Relaxed structures: Rh3Zn

One point defect at a time was put into Rh3Zn: Zn vacancy; H interstitial; C interstitial. The perfect cell has 24 atoms. Its lattice was held, and the atoms relaxed.

Rh3Zn (P63/mmc), relaxed in r2SCAN:
{"group": "P6_3/mmc", "cell": {"a": 5.361, "c": 4.387}, "sites": [["Rh", "6h", 0.1678, 0.3355, 0.25], ["Zn", "2d", "1/3", "2/3", 0.75]]}

Rh3Zn (P63/mmc), relaxed in PBEsol:
{"group": "P6_3/mmc", "cell": {"a": 5.336, "c": 4.364}, "sites": [["Rh", "6h", 0.1678, 0.3355, 0.75], ["Zn", "2c", "1/3", "2/3", 0.25]]}

A neutral Zn vacancy in Rh3Zn (P63/mmc), 24-atom cell, relaxed in r2SCAN:
{"group": "R32", "cell": {"a": 9.286, "c": 13.161}, "sites": [["Rh", "9d", 0, 0.8327, 0], ["Rh", "9e", 0, 0.4979, 0.5], ["Rh", "18f", 0.0015, 0.8394, 0.6634], ["Rh", "18f", 0.0034, 0.5017, 0.1653], ["Zn", "6c", 0, 0, 0.1657], ["Zn", "9d", 0, 0.3333, 0]]}

A neutral Zn vacancy in Rh3Zn (P63/mmc), 24-atom cell, relaxed in PBEsol:
{"group": "R32", "cell": {"a": 9.242, "c": 13.091}, "sites": [["Rh", "9d", 0, 0.8329, 0], ["Rh", "9e", 0, 0.4981, 0.5], ["Rh", "18f", 0.0012, 0.8391, 0.6634], ["Rh", "18f", 0.0036, 0.5017, 0.1654], ["Zn", "6c", 0, 0, 0.166], ["Zn", "9d", 0, 0.3333, 0]]}

A neutral H interstitial in Rh3Zn (P63/mmc), 24-atom cell, relaxed in r2SCAN:
{"group": "R-3", "cell": {"a": 9.286, "c": 13.161}, "sites": [["H", "3b", 0, 0, 0.5], ["Rh", "18f", 0.0005, 0.1705, 0.4148], ["Rh", "18f", 0.0011, 0.1678, 0.7509], ["Rh", "18f", 0.0012, 0.8333, 0.9169], ["Zn", "18f", 0.0004, 0.3327, 0.583]]}

A neutral H interstitial in Rh3Zn (P63/mmc), 24-atom cell, relaxed in PBEsol:
{"group": "R-3", "cell": {"a": 9.242, "c": 13.091}, "sites": [["H", "3b", 0, 0, 0.5], ["Rh", "18f", 0.0002, 0.1702, 0.4146], ["Rh", "18f", 0.0009, 0.1678, 0.7512], ["Rh", "18f", 0.0014, 0.8334, 0.9169], ["Zn", "18f", 0.0004, 0.3325, 0.583]]}

A neutral C interstitial in Rh3Zn (P63/mmc), 24-atom cell, relaxed in r2SCAN:
{"group": "R-3", "cell": {"a": 9.286, "c": 13.161}, "sites": [["C", "3b", 0, 0, 0.5], ["Rh", "18f", 0.0012, 0.1677, 0.7535], ["Rh", "18f", 0.0013, 0.1731, 0.4117], ["Rh", "18f", 0.0018, 0.8343, 0.9173], ["Zn", "18f", 0, 0.6651, 0.7512]]}

A neutral C interstitial in Rh3Zn (P63/mmc), 24-atom cell, relaxed in PBEsol:
{"group": "R-3", "cell": {"a": 9.242, "c": 13.091}, "sites": [["C", "3b", 0, 0, 0.5], ["Rh", "18f", 0.0013, 0.1678, 0.7538], ["Rh", "18f", 0.0013, 0.1728, 0.4113], ["Rh", "18f", 0.0019, 0.8341, 0.9175], ["Zn", "18f", 0.0005, 0.3353, 0.2487]]}
